Relaxed structures: PtCu

In PtCu, one Pt atom in 12 (next to 9 Cu and 3 Pt) was replaced by Al, Pd or Au. All runs used one cell of 24 atoms, in which the atoms and the lattice relaxed.

PtCu (Pmc21), relaxed in r2SCAN:
{"group": "Pmc2_1", "cell": {"a": 3.781, "b": 8.039, "c": 5.34}, "sites": [["Cu", "2a", 0, 0.3365, 0.9958], ["Cu", "2b", 0.5, 0.1754, 0.2451], ["Cu", "2b", 0.5, 0.4976, 0.2342], ["Pt", "2a", 0, 0.004, 0.0001], ["Pt", "2a", 0, 0.3465, 0.4857], ["Pt", "2b", 0.5, 0.1754, 0.75]]}

PtCu (Pmc21), relaxed in PBEsol:
{"group": "Pmc2_1", "cell": {"a": 3.767, "b": 7.987, "c": 5.31}, "sites": [["Cu", "2a", 0, 0.3365, 0.9955], ["Cu", "2b", 0.5, 0.1748, 0.2451], ["Cu", "2b", 0.5, 0.4975, 0.2341], ["Pt", "2a", 0, 0.0037, 0.0005], ["Pt", "2a", 0, 0.3457, 0.486], ["Pt", "2b", 0.5, 0.1749, 0.7498]]}

PtCu (Pmc21), relaxed in HSE06:
{"group": "Pmc2_1", "cell": {"a": 3.782, "b": 8.082, "c": 5.361}, "sites": [["Cu", "2a", 0, 0.3366, 0.9974], ["Cu", "2b", 0.5, 0.1749, 0.2429], ["Cu", "2b", 0.5, 0.4993, 0.2382], ["Pt", "2a", 0, 0.0034, 0.9952], ["Pt", "2a", 0, 0.3444, 0.4902], ["Pt", "2b", 0.5, 0.1723, 0.747]]}

PtCu (Pmc21), relaxed in HSE12:
{"group": "Pmc2_1", "cell": {"a": 3.779, "b": 8.08, "c": 5.359}, "sites": [["Cu", "2a", 0, 0.3366, 0.9979], ["Cu", "2b", 0.5, 0.175, 0.2426], ["Cu", "2b", 0.5, 0.4995, 0.2387], ["Pt", "2a", 0, 0.0033, 0.9941], ["Pt", "2a", 0, 0.3443, 0.4909], ["Pt", "2b", 0.5, 0.1721, 0.7468]]}

Al substituting for Pt (next to 9 Cu and 3 Pt) in PtCu (Pmc21), 1 in 12, relaxed in r2SCAN:
24
Lattice="-3.7994 0.0113 -5.3296 3.7994 0.0113 -5.3296 0 -7.9834 0.017" pbc="T T T"
Pt 0 -7.92 -10.626
Cu 0 -5.265 -10.643
Pt 0 -2.742 -10.559
Al 0 -5.36 -7.976
Cu 0 -2.757 -7.952
Pt 0 -0.002 -7.974
Pt -1.903 -1.404 -6.677
Pt 1.903 -1.404 -6.677
Cu -1.901 -6.572 -6.601
Cu 1.901 -6.572 -6.601
Cu -1.86 -4.015 -6.589
Cu 1.86 -4.015 -6.589
Pt 0 -7.94 -5.304
Cu 0 -5.301 -5.328
Pt 0 -2.755 -5.258
Pt -1.928 -6.512 -3.95
Pt 1.928 -6.512 -3.95
Cu -1.898 -1.369 -3.977
Cu 1.898 -1.369 -3.977
Cu -1.901 -3.939 -3.891
Cu 1.901 -3.939 -3.891
Pt 0 0.003 -2.659
Pt 0 -5.18 -2.568
Cu 0 -2.655 -2.645

Al substituting for Pt (next to 9 Cu and 3 Pt) in PtCu (Pmc21), 1 in 12, relaxed in PBEsol:
24
Lattice="-3.7777 0.0108 -5.3051 3.7777 0.0108 -5.3051 0 -7.9465 0.0162" pbc="T T T"
Pt 0 -7.888 -10.579
Cu 0 -5.243 -10.595
Pt 0 -2.725 -10.514
Al 0 -5.321 -7.934
Cu 0 -2.734 -7.916
Pt 0 -0.003 -7.942
Cu -1.89 -6.547 -6.575
Cu 1.89 -6.547 -6.575
Cu -1.854 -3.994 -6.556
Cu 1.854 -3.994 -6.556
Pt -1.893 -1.392 -6.64
Pt 1.893 -1.392 -6.64
Pt 0 -7.906 -5.283
Cu 0 -5.274 -5.299
Pt 0 -2.736 -5.235
Cu -1.887 -1.362 -3.955
Cu 1.887 -1.362 -3.955
Pt -1.914 -6.493 -3.937
Pt 1.914 -6.493 -3.937
Cu -1.889 -3.925 -3.877
Cu 1.889 -3.925 -3.877
Pt 0 -5.167 -2.561
Cu 0 -2.647 -2.629
Pt 0 0.002 -2.648

Al substituting for Pt (next to 9 Cu and 3 Pt) in PtCu (Pmc21), 1 in 12, relaxed in HSE06:
24
Lattice="-3.8149 0.006 -5.3504 3.8149 0.006 -5.3504 0 -8.0065 0.0091" pbc="T T T"
Pt 0 -7.959 -10.649
Pt 0 -2.747 -10.632
Al 0 -5.424 -8.04
Cu 0 -2.759 -8.005
Pt 0 -0.008 -7.98
Pt -1.913 -1.391 -6.694
Pt 1.913 -1.391 -6.694
Cu -1.914 -6.608 -6.617
Cu 1.914 -6.608 -6.617
Cu -1.871 -4.018 -6.635
Cu 1.871 -4.018 -6.635
Pt 0 -7.967 -5.308
Cu 0 -5.317 -5.345
Pt 0 -2.747 -5.31
Pt -1.936 -6.559 -3.95
Pt 1.936 -6.559 -3.95
Cu -1.906 -1.372 -3.988
Cu 1.906 -1.372 -3.988
Cu -1.903 -3.969 -3.936
Cu 1.903 -3.969 -3.936
Cu 0 -2.66 -2.67
Pt 0 -7.999 -2.637
Pt 0 -5.206 -2.596
Cu 0 -5.306 0.007

Al substituting for Pt (next to 9 Cu and 3 Pt) in PtCu (Pmc21), 1 in 12, relaxed in HSE12:
24
Lattice="-3.8133 0.0047 -5.3501 3.8133 0.0047 -5.3501 0 -8.0008 0.0071" pbc="T T T"
Pt 0 -7.957 -10.646
Pt 0 -2.747 -10.639
Al 0 -5.431 -8.046
Cu 0 -2.758 -8.011
Pt 0 -0.01 -7.973
Pt -1.912 -1.391 -6.697
Pt 1.912 -1.391 -6.697
Cu -1.914 -6.606 -6.614
Cu 1.914 -6.606 -6.614
Cu -1.869 -4.016 -6.638
Cu 1.869 -4.016 -6.638
Pt 0 -7.962 -5.303
Cu 0 -5.314 -5.344
Pt 0 -2.744 -5.317
Cu -1.906 -1.371 -3.989
Cu 1.906 -1.371 -3.989
Pt -1.937 -6.556 -3.947
Pt 1.937 -6.556 -3.947
Cu -1.901 -3.968 -3.939
Cu 1.901 -3.968 -3.939
Cu 0 -2.657 -2.675
Pt 0 -7.992 -2.633
Pt 0 -5.202 -2.597
Cu 0 -5.302 0.004

Pd substituting for Pt (next to 9 Cu and 3 Pt) in PtCu (Pmc21), 1 in 12, relaxed in r2SCAN:
24
Lattice="-3.7808 -0.0014 -5.3405 3.7808 -0.0014 -5.3405 0 -8.0291 -0.0021" pbc="T T T"
Cu 0 -5.334 -10.658
Pt 0 -2.789 -10.59
Cu 0 -2.699 -7.988
Pt 0 -0.023 -8.015
Pd 0 -5.242 -7.929
Cu -1.892 -6.623 -6.655
Cu 1.892 -6.623 -6.655
Pt -1.891 -1.411 -6.676
Pt 1.891 -1.411 -6.676
Cu -1.897 -4.037 -6.59
Cu 1.897 -4.037 -6.59
Pt 0 -7.996 -5.353
Cu 0 -5.33 -5.314
Pt 0 -2.79 -5.277
Pt -1.893 -6.619 -4.009
Pt 1.893 -6.619 -4.009
Cu -1.887 -1.409 -3.98
Cu 1.887 -1.409 -3.98
Cu -1.886 -3.999 -3.921
Cu 1.886 -3.999 -3.921
Pt 0 -0.032 -2.672
Pt 0 -5.251 -2.595
Cu 0 -2.704 -2.648
Pt 0 -7.997 -0.001

Pd substituting for Pt (next to 9 Cu and 3 Pt) in PtCu (Pmc21), 1 in 12, relaxed in PBEsol:
24
Lattice="-3.7659 -0.0006 -5.3103 3.7659 -0.0006 -5.3103 0 -7.9778 -0.0009" pbc="T T T"
Cu 0 -5.298 -10.596
Pt 0 -2.763 -10.534
Pt 0 -0.021 -7.971
Pd 0 -5.217 -7.887
Cu 0 -2.682 -7.941
Cu -1.883 -6.584 -6.616
Cu 1.883 -6.584 -6.616
Cu -1.887 -4.01 -6.553
Cu 1.887 -4.01 -6.553
Pt -1.883 -1.397 -6.636
Pt 1.883 -1.397 -6.636
Pt 0 -7.946 -5.321
Cu 0 -5.295 -5.283
Pt 0 -2.763 -5.246
Pt -1.886 -6.58 -3.984
Pt 1.886 -6.58 -3.984
Cu -1.881 -1.395 -3.957
Cu 1.881 -1.395 -3.957
Cu -1.88 -3.973 -3.898
Cu 1.88 -3.973 -3.898
Pt 0 -0.029 -2.658
Pt 0 -5.223 -2.581
Cu 0 -2.686 -2.631
Pt 0 -7.947 -0.002

Pd substituting for Pt (next to 9 Cu and 3 Pt) in PtCu (Pmc21), 1 in 12, relaxed in HSE06:
24
Lattice="-3.7832 -0.0018 -5.3608 3.7832 -0.0018 -5.3608 0 -8.0762 -0.0027" pbc="T T T"
Pt 0 -8.051 -10.699
Cu 0 -5.365 -10.707
Pt 0 -2.788 -10.656
Pd 0 -5.285 -7.979
Cu 0 -2.71 -8.029
Pt 0 -0.019 -8.023
Cu -1.894 -6.667 -6.671
Cu 1.894 -6.667 -6.671
Pt -1.89 -1.394 -6.684
Pt 1.89 -1.394 -6.684
Cu -1.901 -4.045 -6.634
Cu 1.901 -4.045 -6.634
Pt 0 -8.047 -5.351
Cu 0 -5.36 -5.339
Pt 0 -2.789 -5.318
Pt -1.893 -6.687 -4.011
Pt 1.893 -6.687 -4.011
Cu -1.886 -4.039 -3.959
Cu 1.886 -4.039 -3.959
Cu -1.888 -1.415 -3.983
Cu 1.888 -1.415 -3.983
Cu 0 -2.723 -2.664
Pt 0 -0.03 -2.657
Pt 0 -5.301 -2.629

Pd substituting for Pt (next to 9 Cu and 3 Pt) in PtCu (Pmc21), 1 in 12, relaxed in HSE12:
24
Lattice="-3.7806 -0.0021 -5.3592 3.7806 -0.0021 -5.3592 0 -8.0752 -0.0032" pbc="T T T"
Pt 0 -8.05 -10.691
Cu 0 -5.366 -10.706
Pt 0 -2.787 -10.657
Pd 0 -5.284 -7.979
Cu 0 -2.709 -8.029
Pt 0 -0.019 -8.016
Cu -1.893 -6.666 -6.668
Cu 1.893 -6.666 -6.668
Pt -1.889 -1.391 -6.68
Pt 1.889 -1.391 -6.68
Cu -1.9 -4.044 -6.634
Cu 1.9 -4.044 -6.634
Pt 0 -8.047 -5.346
Cu 0 -5.36 -5.34
Pt 0 -2.788 -5.319
Pt -1.891 -6.69 -4.01
Pt 1.891 -6.69 -4.01
Cu -1.885 -4.041 -3.961
Cu 1.885 -4.041 -3.961
Cu -1.886 -1.415 -3.98
Cu 1.886 -1.415 -3.98
Cu 0 -2.723 -2.665
Pt 0 -0.03 -2.65
Pt 0 -5.302 -2.632

Au substituting for Pt (next to 9 Cu and 3 Pt) in PtCu (Pmc21), 1 in 12, relaxed in r2SCAN:
24
Lattice="-3.7953 -0.0049 -5.3499 3.7953 -0.0049 -5.3499 0 -8.0429 -0.0074" pbc="T T T"
Cu 0 -5.355 -10.692
Pt 0 -2.798 -10.608
Cu 0 -2.679 -8.008
Pt 0 -0.041 -8.036
Au 0 -5.242 -7.929
Cu -1.912 -6.655 -6.673
Cu 1.912 -6.655 -6.673
Pt -1.901 -1.418 -6.688
Pt 1.901 -1.418 -6.688
Cu -1.919 -4.039 -6.589
Cu 1.919 -4.039 -6.589
Pt 0 -8.016 -5.376
Cu 0 -5.336 -5.3
Pt 0 -2.788 -5.286
Pt -1.89 -6.645 -4.033
Pt 1.89 -6.645 -4.033
Cu -1.892 -1.414 -3.99
Cu 1.892 -1.414 -3.99
Cu -1.876 -4.005 -3.938
Cu 1.876 -4.005 -3.938
Cu 0 -2.711 -2.651
Pt 0 -0.041 -2.682
Pt 0 -5.264 -2.6
Pt 0 -8.012 -0.009

Au substituting for Pt (next to 9 Cu and 3 Pt) in PtCu (Pmc21), 1 in 12, relaxed in PBEsol:
24
Lattice="-3.7767 -0.0037 -5.3206 3.7767 -0.0037 -5.3206 0 -7.9956 -0.0055" pbc="T T T"
Cu 0 -5.319 -10.63
Pt 0 -2.772 -10.553
Cu 0 -2.666 -7.962
Pt 0 -0.039 -7.993
Au 0 -5.217 -7.888
Cu -1.9 -6.617 -6.635
Cu 1.9 -6.617 -6.635
Cu -1.907 -4.014 -6.554
Cu 1.907 -4.014 -6.554
Pt -1.891 -1.405 -6.649
Pt 1.891 -1.405 -6.649
Pt 0 -7.97 -5.344
Cu 0 -5.303 -5.272
Pt 0 -2.763 -5.256
Pt -1.881 -6.608 -4.007
Pt 1.881 -6.608 -4.007
Cu -1.883 -1.4 -3.967
Cu 1.883 -1.4 -3.967
Cu -1.869 -3.981 -3.915
Cu 1.869 -3.981 -3.915
Pt 0 -0.038 -2.668
Pt 0 -5.24 -2.586
Cu 0 -2.695 -2.635
Pt 0 -7.966 -0.009

Au substituting for Pt (next to 9 Cu and 3 Pt) in PtCu (Pmc21), 1 in 12, relaxed in HSE06:
24
Lattice="-3.7921 -0.0057 -5.3769 3.7921 -0.0057 -5.3769 0 -8.0914 -0.0085" pbc="T T T"
Cu 0 -5.387 -10.755
Pt 0 -8.077 -10.739
Pt 0 -2.801 -10.686
Cu 0 -2.695 -8.058
Pt 0 -0.036 -8.052
Au 0 -5.289 -7.992
Cu -1.911 -6.7 -6.697
Cu 1.911 -6.7 -6.697
Pt -1.898 -1.401 -6.704
Pt 1.898 -1.401 -6.704
Cu -1.916 -4.047 -6.646
Cu 1.916 -4.047 -6.646
Pt 0 -8.073 -5.38
Cu 0 -5.371 -5.338
Pt 0 -2.792 -5.335
Pt -1.886 -6.713 -4.039
Pt 1.886 -6.713 -4.039
Cu -1.873 -4.045 -3.979
Cu 1.873 -4.045 -3.979
Cu -1.89 -1.419 -3.998
Cu 1.89 -1.419 -3.998
Cu 0 -2.727 -2.673
Pt 0 -0.039 -2.669
Pt 0 -5.312 -2.636

Au substituting for Pt (next to 9 Cu and 3 Pt) in PtCu (Pmc21), 1 in 12, relaxed in HSE12:
24
Lattice="-3.7869 -0.0059 -5.3788 3.7869 -0.0059 -5.3788 0 -8.0902 -0.0088" pbc="T T T"
Cu 0 -5.387 -10.761
Pt 0 -8.077 -10.738
Pt 0 -2.8 -10.694
Cu 0 -2.693 -8.063
Pt 0 -0.035 -8.05
Au 0 -5.289 -7.997
Cu -1.908 -6.7 -6.698
Cu 1.908 -6.7 -6.698
Cu -1.913 -4.045 -6.65
Cu 1.913 -4.045 -6.65
Pt -1.895 -1.399 -6.705
Pt 1.895 -1.399 -6.705
Pt 0 -8.073 -5.378
Cu 0 -5.371 -5.342
Pt 0 -2.791 -5.34
Pt -1.884 -6.714 -4.04
Pt 1.884 -6.714 -4.04
Cu -1.87 -4.046 -3.983
Cu 1.87 -4.046 -3.983
Cu -1.887 -1.419 -3.998
Cu 1.887 -1.419 -3.998
Cu 0 -2.726 -2.677
Pt 0 -0.038 -2.665
Pt 0 -5.313 -2.64
